Relaxed structures: Sr2SSe

The crystal structure of Sr2SSe was changed from P4/mmm to R-3m or R3m. The composition was held, and the atoms and the lattice relaxed within each structure's symmetry.

Sr2SSe (P4/mmm), relaxed in r2SCAN (VASP):
{"group": "P4/mmm", "cell": {"a": 4.36, "c": 6.166}, "sites": [["S", "1c", 0.5, 0.5, 0], ["Se", "1b", 0, 0, 0.5], ["Sr", "1a", 0, 0, 0], ["Sr", "1d", 0.5, 0.5, 0.5]]}

Sr2SSe (P4/mmm), relaxed in r2SCAN-L (VASP):
{"group": "P4/mmm", "cell": {"a": 4.344, "c": 6.144}, "sites": [["S", "1c", 0.5, 0.5, 0], ["Se", "1b", 0, 0, 0.5], ["Sr", "1a", 0, 0, 0], ["Sr", "1d", 0.5, 0.5, 0.5]]}

Sr2SSe (P4/mmm), relaxed in SCAN (GPAW):
{"group": "P4/mmm", "cell": {"a": 4.352, "c": 6.155}, "sites": [["S", "1c", 0.5, 0.5, 0], ["Se", "1b", 0, 0, 0.5], ["Sr", "1a", 0, 0, 0], ["Sr", "1d", 0.5, 0.5, 0.5]]}

Sr2SSe (P4/mmm), relaxed in PBEsol+D3(BJ) (SIESTA):
{"group": "P4/mmm", "cell": {"a": 4.258, "c": 6.02}, "sites": [["S", "1c", 0.5, 0.5, 0], ["Se", "1b", 0, 0, 0.5], ["Sr", "1a", 0, 0, 0], ["Sr", "1d", 0.5, 0.5, 0.5]]}

Sr2SSe (R-3m), relaxed in r2SCAN (VASP):
{"group": "R-3m", "cell": {"a": 4.355, "c": 21.358}, "sites": [["S", "3b", 0, 0, 0.5], ["Se", "3a", 0, 0, 0], ["Sr", "6c", 0, 0, 0.2473]]}

Sr2SSe (R-3m), relaxed in r2SCAN-L (VASP):
{"group": "R-3m", "cell": {"a": 4.339, "c": 21.282}, "sites": [["S", "3b", 0, 0, 0.5], ["Se", "3a", 0, 0, 0], ["Sr", "6c", 0, 0, 0.2472]]}

Sr2SSe (R3m), relaxed in r2SCAN-L (VASP):
{"group": "R3m", "cell": {"a": 4.258, "c": 22.262}, "sites": [["S", "3a", 0, 0, 0.5885], ["Se", "3a", 0, 0, 0.4193], ["Sr", "3a", 0, 0, 0], ["Sr", "3a", 0, 0, 0.1744]]}

Sr2SSe (R3m), relaxed in SCAN (GPAW):
{"group": "R3m", "cell": {"a": 4.265, "c": 22.302}, "sites": [["S", "3a", 0, 0, 0.5885], ["Se", "3a", 0, 0, 0.4192], ["Sr", "3a", 0, 0, 0.0001], ["Sr", "3a", 0, 0, 0.1743]]}

Sr2SSe (R3m), relaxed in PBEsol+D3(BJ) (SIESTA):
{"group": "R3m", "cell": {"a": 4.168, "c": 21.862}, "sites": [["S", "3a", 0, 0, 0.4118], ["Se", "3a", 0, 0, 0.5805], ["Sr", "3a", 0, 0, 0.0001], ["Sr", "3a", 0, 0, 0.8255]]}
